Relaxed structures from a DFT study of Cr on In's site in InAs (F-43m)

They can include metastable forms and reference structures, such as a clean host or a free molecule. Learned potentials proposed many of the starting structures, and made any amorphous part.

A periodic cell (As27CrIn26, charge -2, net moment 5 μB), relaxed in DD-RSH-CAM:
54
Lattice="9.1235 0 -9.1235 0 9.1235 -9.1235 9.1235 9.1235 0" pbc="T T T"
In 12.114 12.118 -18.198
In 15.227 15.238 -18.176
As 10.533 10.558 -16.84
As 13.669 13.662 -16.742
As 16.75 16.784 -16.748
In 12.108 9.202 -15.263
In 9.174 12.117 -15.257
In 15.186 12.17 -15.186
In 12.165 15.18 -15.203
In 18.183 15.239 -15.228
In 15.216 18.207 -15.214
As 10.643 7.61 -13.712
As 13.683 10.612 -13.687
As 7.593 10.657 -13.697
As 10.625 13.664 -13.699
As 16.74 13.667 -13.674
As 13.685 16.709 -13.687
In 12.161 6.117 -12.156
In 9.123 9.13 -12.183
In 6.096 12.187 -12.152
In 12.181 12.171 -12.185
In 15.206 15.184 -12.166
In 12.159 18.207 -12.153
In 15.261 9.204 -12.106
In 18.199 12.124 -12.116
In 9.194 15.24 -12.137
As 10.653 4.552 -10.652
As 4.552 10.657 -10.654
As 7.603 7.602 -10.645
As 13.713 7.612 -10.638
As 10.646 10.649 -10.646
As 7.607 13.724 -10.638
As 13.698 13.666 -10.633
As 10.628 16.783 -10.616
As 16.827 10.576 -10.538
In 15.251 12.127 -9.166
In 12.148 15.236 -9.186
In 9.124 6.062 -9.122
In 6.066 9.13 -9.124
In 12.183 9.131 -9.118
In 9.125 12.189 -9.121
Cr 9.116 18.143 -9.134
As 7.595 4.553 -7.591
As 4.537 7.61 -7.603
As 10.643 7.601 -7.601
As 7.601 10.649 -7.599
As 13.696 10.658 -7.591
As 10.643 13.722 -7.604
In 3.032 3.064 -6.087
In 6.092 6.117 -6.082
In 9.127 9.131 -6.061
As 4.563 4.584 -4.559
As 7.608 7.612 -4.529
As 10.654 10.657 -4.546

A periodic cell (As27CrIn26, charge +3, net moment 2 μB), relaxed in DD-RSH-CAM:
54
Lattice="9.1235 0 -9.1235 0 9.1235 -9.1235 9.1235 9.1235 0" pbc="T T T"
As 10.526 10.554 -16.852
As 13.676 13.654 -16.736
As 16.75 16.736 -16.746
In 12.122 9.188 -15.251
In 15.209 12.179 -15.207
In 12.162 15.199 -15.206
As 10.649 7.617 -13.694
As 7.602 10.646 -13.685
As 13.681 10.631 -13.69
As 10.634 13.653 -13.697
As 16.735 13.659 -13.677
As 13.686 16.706 -13.684
In 6.087 6.075 -12.161
In 12.166 6.119 -12.166
In 9.112 9.144 -12.166
In 12.159 12.178 -12.163
In 15.235 9.188 -12.131
As 10.65 4.574 -10.644
As 7.597 7.585 -10.649
As 13.696 7.611 -10.649
As 4.568 10.648 -10.646
As 10.64 10.624 -10.642
As 7.607 13.679 -10.645
As 13.691 13.659 -10.637
As 10.632 16.738 -10.608
As 16.815 10.594 -10.546
In 6.101 3.042 -9.09
In 12.131 3.028 -9.133
In 3.062 6.083 -9.086
In 9.122 6.103 -9.123
In 6.083 9.146 -9.132
In 12.163 9.142 -9.114
In 9.123 12.184 -9.123
Cr 9.104 18.156 -9.141
As 7.604 4.573 -7.593
As 4.561 7.615 -7.592
As 10.65 7.581 -7.597
As 7.607 10.625 -7.604
As 13.679 10.64 -7.597
As 10.643 13.674 -7.6
In 6.078 0.028 -6.074
In 9.12 3.023 -6.12
In 3.046 3.06 -6.072
In 0.026 6.085 -6.066
In 6.087 6.12 -6.072
In 9.132 9.142 -6.078
As 4.561 4.576 -4.562
As 10.648 10.639 -4.56
As 7.605 7.612 -4.542
In 3.051 0.028 -3.041
In 0.024 3.037 -3.017
In 6.081 3.069 -3.046
In 9.119 6.09 -3.047
In 6.069 6.087 -0.017

A periodic cell (As27CrIn26, charge -3, net moment 4 μB), relaxed in DD-RSH-CAM:
54
Lattice="9.1235 0 -9.1235 0 9.1235 -9.1235 9.1235 9.1235 0" pbc="T T T"
In 12.127 12.122 -18.19
In 15.227 15.24 -18.182
As 10.558 10.57 -16.813
As 16.754 16.79 -16.758
As 13.677 13.675 -16.738
In 12.118 9.188 -15.253
In 9.182 12.121 -15.241
In 15.179 12.165 -15.191
In 12.163 15.186 -15.205
In 18.183 15.245 -15.234
In 15.223 18.216 -15.221
As 10.645 7.597 -13.71
As 7.602 10.647 -13.691
As 13.684 10.612 -13.686
As 10.63 13.678 -13.691
As 16.734 13.676 -13.684
As 13.683 16.727 -13.688
In 12.165 6.104 -12.153
In 9.132 9.121 -12.174
In 12.176 12.164 -12.193
In 15.203 15.193 -12.169
In 15.251 9.193 -12.117
In 18.195 12.135 -12.126
In 6.102 12.18 -12.145
In 9.187 15.243 -12.136
In 12.151 18.215 -12.146
As 10.654 4.54 -10.648
As 7.604 7.591 -10.642
As 13.715 7.608 -10.64
As 4.557 10.648 -10.644
As 16.806 10.591 -10.561
As 10.65 10.654 -10.647
As 7.609 13.728 -10.634
As 13.69 13.673 -10.639
As 10.619 16.789 -10.612
In 15.244 12.136 -9.171
In 12.144 15.24 -9.187
In 9.128 6.057 -9.116
In 6.072 9.121 -9.114
In 12.175 9.123 -9.13
In 9.118 12.18 -9.128
Cr 9.118 18.192 -9.131
As 7.599 4.54 -7.589
As 4.539 7.596 -7.599
As 10.647 7.601 -7.598
As 7.599 10.654 -7.596
As 13.693 10.655 -7.601
As 10.636 13.722 -7.612
In 6.095 6.103 -6.077
In 9.116 9.123 -6.07
In 12.151 12.184 -6.093
As 4.564 4.565 -4.557
As 10.645 10.654 -4.552
As 7.607 7.608 -4.528

A periodic cell (As27CrIn26, charge +1, atomic moments summing to 2.1 μB), relaxed in r2SCAN+rVV10:
54
Lattice="9.1235 0 -9.1235 0 9.1235 -9.1235 9.1235 9.1235 0" pbc="T T T"
As 10.516 10.532 -16.859
As 16.769 16.798 -16.772
As 13.667 13.66 -16.735
In 9.126 6.102 -15.202
In 12.136 9.142 -15.235
As 10.642 7.614 -13.684
As 7.603 10.643 -13.672
As 13.682 10.645 -13.688
As 10.636 13.661 -13.701
As 16.734 13.665 -13.671
As 13.685 16.71 -13.684
In 6.091 6.076 -12.154
In 9.125 9.126 -12.153
In 12.163 12.167 -12.161
In 15.231 9.146 -12.136
As 10.643 4.572 -10.645
As 7.604 7.601 -10.644
As 13.682 7.617 -10.641
As 4.58 10.644 -10.645
As 10.642 10.65 -10.643
As 7.615 13.7 -10.632
As 13.697 13.665 -10.634
As 10.605 16.796 -10.596
As 16.843 10.547 -10.519
In 6.107 3.024 -9.092
In 3.047 6.102 -9.111
In 9.124 6.091 -9.123
In 15.202 6.099 -9.126
In 6.097 9.126 -9.122
In 12.153 9.128 -9.123
In 9.125 12.166 -9.121
Cr 9.117 18.154 -9.132
As 7.604 4.573 -7.601
As 4.569 7.614 -7.601
As 10.643 7.602 -7.602
As 7.604 10.649 -7.602
As 13.67 10.644 -7.601
As 10.633 13.7 -7.611
In 6.077 0.031 -6.075
In 9.104 3.014 -6.113
In 3.034 3.07 -6.084
In 6.082 6.098 -6.068
In 12.157 6.077 -6.09
In 9.124 9.128 -6.09
In 6.086 12.167 -6.083
As 4.561 4.567 -4.562
As 7.607 7.617 -4.558
As 10.644 10.644 -4.571
In 3.05 0.032 -3.043
In 0.023 3.021 -3.011
In 6.093 3.073 -3.035
In 3.05 6.098 -3.046
In 9.127 6.099 -3.042
In 3.013 3.015 -0.026

A periodic cell (As27CrIn26, net moment 3 μB), relaxed in DD-RSH-CAM:
54
Lattice="9.1235 0 -9.1235 0 9.1235 -9.1235 9.1235 9.1235 0" pbc="T T T"
In 12.127 12.128 -18.21
In 15.224 15.234 -18.226
As 16.771 16.793 -16.763
As 10.609 10.527 -16.747
As 13.673 13.685 -16.736
In 9.123 6.112 -15.209
In 12.17 9.142 -15.189
In 9.153 12.13 -15.231
In 15.2 12.176 -15.211
As 10.659 7.594 -13.669
As 7.609 10.649 -13.669
As 13.676 10.665 -13.691
As 10.631 13.683 -13.694
As 16.726 13.689 -13.685
As 13.68 16.733 -13.688
In 6.077 6.088 -12.16
In 9.129 9.117 -12.158
In 15.189 9.146 -12.192
In 12.158 12.178 -12.164
In 12.17 6.071 -12.144
In 18.218 12.14 -12.143
As 13.695 7.6 -10.651
As 10.635 4.534 -10.636
As 7.597 7.601 -10.642
As 16.745 10.527 -10.633
As 10.649 10.639 -10.64
As 4.559 10.651 -10.638
As 7.611 13.7 -10.633
As 13.683 13.687 -10.635
As 10.597 16.786 -10.617
In 15.239 12.137 -9.158
Cr 9.119 0.018 -9.129
In 3.019 6.117 -9.13
In 9.124 6.079 -9.126
In 6.073 9.12 -9.121
In 12.18 9.121 -9.126
In 9.126 12.165 -9.122
As 7.612 4.535 -7.615
As 4.558 7.598 -7.594
As 10.645 7.605 -7.612
As 7.595 10.643 -7.607
As 13.691 10.651 -7.608
As 10.64 13.695 -7.607
In 6.098 0.034 -6.082
In 3.05 3.058 -6.087
In 6.094 6.075 -6.096
In 12.158 6.083 -6.085
In 9.121 9.123 -6.089
As 4.568 4.562 -4.561
As 7.594 7.604 -4.573
As 10.636 10.653 -4.575
In 3.028 0.039 -3.036
In 6.088 3.06 -3.027
In 9.131 6.108 -3.039

A periodic cell (As27CrIn26, atomic moments summing to 2.7 μB), relaxed in r2SCAN+rVV10:
54
Lattice="9.1235 0 -9.1235 0 9.1235 -9.1235 9.1235 9.1235 0" pbc="T T T"
In 12.132 12.129 -18.222
In 15.233 15.243 -18.234
As 10.582 10.514 -16.773
As 16.817 16.823 -16.811
As 13.681 13.687 -16.74
In 9.125 6.117 -15.216
In 12.162 9.144 -15.196
In 9.144 12.134 -15.223
In 15.2 12.172 -15.214
As 10.654 7.6 -13.672
As 7.607 10.647 -13.673
As 13.68 10.659 -13.688
As 10.637 13.686 -13.687
As 16.724 13.687 -13.689
As 13.681 16.739 -13.689
In 9.126 9.12 -12.156
In 15.2 9.144 -12.181
In 12.161 12.173 -12.161
In 15.197 15.211 -12.164
In 12.167 6.075 -12.15
In 18.232 12.138 -12.147
As 13.692 7.601 -10.652
As 10.635 4.539 -10.636
As 7.597 7.598 -10.643
As 16.779 10.505 -10.601
As 4.555 10.645 -10.641
As 10.647 10.64 -10.64
As 7.607 13.695 -10.639
As 13.682 13.686 -10.632
As 10.544 16.819 -10.568
Cr 9.126 0.026 -9.126
In 3.011 6.124 -9.126
In 9.124 6.082 -9.124
In 6.075 9.121 -9.123
In 12.176 9.121 -9.125
In 15.24 12.131 -9.142
In 9.124 12.166 -9.123
As 7.613 4.54 -7.611
As 4.557 7.604 -7.596
As 10.647 7.601 -7.609
As 7.596 10.642 -7.608
As 13.689 10.645 -7.604
As 10.638 13.692 -7.606
In 6.113 0.017 -6.097
In 3.047 3.055 -6.086
In 6.087 6.077 -6.093
In 12.166 6.081 -6.084
In 9.122 9.122 -6.091
As 4.565 4.561 -4.561
As 7.595 7.603 -4.573
As 10.638 10.647 -4.574
In 3.012 0.018 -3.023
In 6.083 3.054 -3.03
In 9.128 6.114 -3.031
